Relaxed structures: MoO2Cl2

In a sheet of MoO2Cl2, one O atom in 8 (site 2 of 2) was replaced by H, N or F. All runs used one cell of 20 atoms, in which the atoms and the in-plane lattice relaxed.

A sheet of MoO2Cl2, relaxed in HSE06:
20
Lattice="0 -7.9444 0 7.7976 3.9722 0 0 0 17.5314" pbc="T T F"
Cl 0.352 -4.123 6.553
Cl 4.251 -3.821 6.553
Cl 0.352 -0.151 6.553
Cl 4.251 0.151 6.553
O 0.146 -6.013 8.766
Mo 3.873 -4.218 8.766
O 2.179 -4.008 8.766
O 6.078 -3.936 8.766
Mo 7.771 -3.727 8.766
O 0.146 -2.041 8.766
O 4.044 -1.932 8.766
Mo 3.873 -0.246 8.766
O 2.179 -0.036 8.766
O 6.078 0.036 8.766
Mo 7.771 0.246 8.766
O 4.044 2.041 8.766
Cl 0.352 -4.123 10.979
Cl 4.251 -3.821 10.979
Cl 0.352 -0.151 10.979
Cl 4.251 0.151 10.979

A sheet of MoO2Cl2, relaxed in PBEsol:
20
Lattice="0 -7.8365 0 7.7086 3.9182 0 0 0 17.5314" pbc="T T F"
Cl 0.343 -4.03 6.536
Cl 4.197 -3.806 6.536
Cl 0.343 -0.112 6.536
Cl 4.197 0.112 6.536
O 0.155 -5.875 8.766
Mo 3.853 -4.162 8.766
O 2.128 -3.953 8.766
O 5.983 -3.883 8.766
Mo 7.707 -3.674 8.766
O 0.155 -1.956 8.766
O 4.01 -1.962 8.766
Mo 3.853 -0.244 8.766
O 2.128 -0.035 8.766
O 5.983 0.035 8.766
Mo 7.707 0.244 8.766
O 4.01 1.956 8.766
Cl 0.343 -4.03 10.995
Cl 4.197 -3.806 10.995
Cl 0.343 -0.112 10.995
Cl 4.197 0.112 10.995

H substituting for O (site 2 of 2) in a sheet of MoO2Cl2, 1 in 8, spin-polarized, relaxed in HSE06:
20
Lattice="-0.0219 -7.6857 0 8.0342 3.8628 0 0 0 17.5314" pbc="T T F"
Cl 4.392 -3.877 6.526
Cl 0.283 -4.053 6.551
Cl 0.372 -0.191 6.561
Cl 4.383 0.337 6.587
O 0.061 -5.829 8.766
H 4.234 -5.637 8.766
O 2.234 -3.986 8.766
Mo 3.9 -3.881 8.766
O 6.259 -3.883 8.766
Mo 7.93 -3.674 8.766
O 0.257 -1.999 8.766
O 4.185 -1.819 8.766
Mo 3.974 -0.1 8.766
O 2.304 0.1 8.766
O 6.25 0.148 8.766
Mo 7.942 0.185 8.766
Cl 4.383 0.337 10.944
Cl 0.283 -4.053 10.981
Cl 4.392 -3.877 11.005
Cl 0.372 -0.191 10.971

H substituting for O (site 2 of 2) in a sheet of MoO2Cl2, 1 in 8, spin-polarized, relaxed in PBEsol:
20
Lattice="-0.0069 -7.5785 0 7.7897 3.7937 0 0 0 17.5314" pbc="T T F"
Cl 4.233 -4.05 6.539
Cl 0.306 -3.921 6.527
Cl 0.345 -0.101 6.528
Cl 4.247 0.234 6.537
O 0.028 -5.669 8.766
O 2.158 -3.878 8.766
Mo 3.87 -3.759 8.766
O 6.028 -3.85 8.766
Mo 7.746 -3.622 8.766
O 0.271 -1.882 8.766
O 4.09 -1.891 8.766
Mo 3.882 -0.042 8.766
O 2.175 0.148 8.766
O 6.028 0.172 8.766
Mo 7.76 0.187 8.766
H 4.162 1.907 8.766
Cl 4.233 -4.05 10.992
Cl 0.306 -3.921 11.005
Cl 0.345 -0.101 11.003
Cl 4.247 0.234 10.995

H substituting for O (site 2 of 2) in a sheet of MoO2Cl2, 1 in 8, spin-polarized, relaxed in r2SCAN:
20
Lattice="-0.0067 -7.612 0 7.9502 3.8101 0 0 0 17.5314" pbc="T T F"
Cl 0.281 -3.985 6.528
Cl 4.355 -3.899 6.511
Cl 0.352 -0.154 6.533
Cl 4.34 0.281 6.553
O 0.051 -5.74 8.766
O 2.213 -3.968 8.766
O 6.182 -3.901 8.766
Mo 3.897 -3.835 8.766
Mo 7.872 -3.662 8.766
O 0.338 -1.943 8.766
O 4.149 -1.847 8.766
Mo 3.938 -0.079 8.766
O 2.251 0.129 8.766
O 6.175 0.187 8.766
Mo 7.886 0.176 8.766
H 4.228 1.972 8.766
Cl 0.281 -3.985 11.004
Cl 4.355 -3.899 11.021
Cl 0.352 -0.154 10.998
Cl 4.34 0.281 10.978

N substituting for O (site 2 of 2) in a sheet of MoO2Cl2, 1 in 8, spin-polarized, relaxed in HSE06:
20
Lattice="-0.0165 -7.9082 0 7.8167 3.97 0 0 0 17.5314" pbc="T T F"
Cl 0.369 -4.07 6.544
Cl 4.241 -4.044 6.514
Cl 0.328 -0.134 6.546
Cl 4.209 0.243 6.55
O 0.195 -5.971 8.766
Mo 3.88 -4.157 8.766
O 2.174 -3.891 8.766
O 6.067 -3.819 8.766
Mo 7.766 -3.678 8.766
O 0.088 -1.993 8.766
O 4.13 -1.888 8.766
Mo 3.856 -0.198 8.766
O 2.158 -0.093 8.766
O 6.125 0.01 8.766
Mo 7.805 0.28 8.766
N 4.067 2.001 8.766
Cl 0.369 -4.07 10.987
Cl 4.241 -4.044 11.017
Cl 0.328 -0.134 10.986
Cl 4.209 0.243 10.981

N substituting for O (site 2 of 2) in a sheet of MoO2Cl2, 1 in 8, spin-polarized, relaxed in PBEsol:
20
Lattice="-0.0092 -7.8332 0 7.7233 3.9254 0 0 0 17.5314" pbc="T T F"
Cl 0.363 -4.011 6.53
Cl 4.188 -4.014 6.498
Cl 0.329 -0.111 6.532
Cl 4.152 0.255 6.543
O 0.209 -5.875 8.766
Mo 3.863 -4.132 8.766
O 2.126 -3.864 8.766
O 5.98 -3.808 8.766
Mo 0.013 -3.668 8.766
Mo 7.707 -3.66 8.766
O 0.09 -1.941 8.766
O 4.095 -1.924 8.766
Mo 3.84 -0.201 8.766
O 2.109 -0.102 8.766
O 6.022 -0.014 8.766
N 4.034 1.934 8.766
Cl 0.363 -4.011 11.002
Cl 4.188 -4.014 11.033
Cl 0.329 -0.111 10.999
Cl 4.152 0.255 10.988

N substituting for O (site 2 of 2) in a sheet of MoO2Cl2, 1 in 8, spin-polarized, relaxed in r2SCAN:
20
Lattice="-0.0102 -7.8955 0 7.7813 3.9575 0 0 0 17.5314" pbc="T T F"
Cl 0.365 -4.045 6.525
Cl 4.222 -4.029 6.497
Cl 0.326 -0.117 6.527
Cl 4.186 0.224 6.533
O 0.223 -5.937 8.766
Mo 3.879 -4.161 8.766
O 2.156 -3.882 8.766
O 6.037 -3.816 8.766
Mo 0 -3.686 8.766
Mo 7.754 -3.675 8.766
O 0.08 -1.971 8.766
O 4.125 -1.921 8.766
Mo 3.855 -0.212 8.766
O 2.135 -0.113 8.766
O 6.082 -0.014 8.766
N 4.057 1.969 8.766
Cl 0.365 -4.045 11.006
Cl 4.222 -4.029 11.034
Cl 0.326 -0.117 11.004
Cl 4.186 0.224 10.998

F substituting for O (site 2 of 2) in a sheet of MoO2Cl2, 1 in 8, spin-polarized, relaxed in HSE06:
20
Lattice="0.0111 -7.7622 0 8.0472 3.8707 0 0 0 17.5314" pbc="T T F"
Cl 4.425 -3.918 6.535
Cl 4.424 0.08 6.534
Cl 0.352 -4.054 6.563
Cl 0.348 -0.177 6.564
O 0.182 -5.867 8.766
O 2.293 -3.852 8.766
O 6.295 -3.813 8.766
Mo 3.962 -3.749 8.766
Mo 7.977 -3.689 8.766
O 0.149 -1.989 8.766
O 4.133 -1.916 8.766
Mo 3.964 -0.093 8.766
O 2.296 0.029 8.766
O 6.287 0.027 8.766
Mo 7.967 0.185 8.766
F 4.226 1.966 8.766
Cl 0.352 -4.054 10.969
Cl 4.425 -3.918 10.997
Cl 0.348 -0.177 10.967
Cl 4.424 0.08 10.997

F substituting for O (site 2 of 2) in a sheet of MoO2Cl2, 1 in 8, spin-polarized, relaxed in PBEsol:
20
Lattice="0.0014 -7.7665 0 7.8195 3.8822 0 0 0 17.5314" pbc="T T F"
Cl 0.326 -4.019 6.543
Cl 4.291 -3.95 6.52
Cl 0.338 -0.136 6.546
Cl 4.297 0.041 6.517
O 0.161 -5.823 8.766
O 2.172 -3.88 8.766
Mo 3.883 -3.78 8.766
O 6.071 -3.83 8.766
Mo 7.79 -3.663 8.766
O 0.171 -1.944 8.766
O 4.015 -1.942 8.766
Mo 3.891 -0.109 8.766
O 2.184 0.037 8.766
O 6.063 0.057 8.766
Mo 7.783 0.218 8.766
F 4.106 1.948 8.766
Cl 0.326 -4.019 10.988
Cl 4.291 -3.95 11.012
Cl 0.338 -0.136 10.986
Cl 4.297 0.041 11.014

F substituting for O (site 2 of 2) in a sheet of MoO2Cl2, 1 in 8, spin-polarized, relaxed in r2SCAN:
20
Lattice="0.0115 -7.7829 0 7.9222 3.8804 0 0 0 17.5314" pbc="T T F"
Cl 0.338 -4.041 6.54
Cl 4.351 -3.948 6.515
Cl 0.341 -0.15 6.542
Cl 4.352 0.055 6.513
O 0.176 -5.856 8.766
O 2.227 -3.895 8.766
Mo 3.922 -3.781 8.766
O 6.175 -3.843 8.766
Mo 7.88 -3.688 8.766
O 0.18 -1.969 8.766
O 4.072 -1.94 8.766
Mo 3.925 -0.104 8.766
O 2.233 0.038 8.766
O 6.165 0.044 8.766
Mo 7.871 0.2 8.766
F 4.174 1.956 8.766
Cl 0.338 -4.041 10.992
Cl 4.351 -3.948 11.017
Cl 0.341 -0.15 10.989
Cl 4.352 0.055 11.018
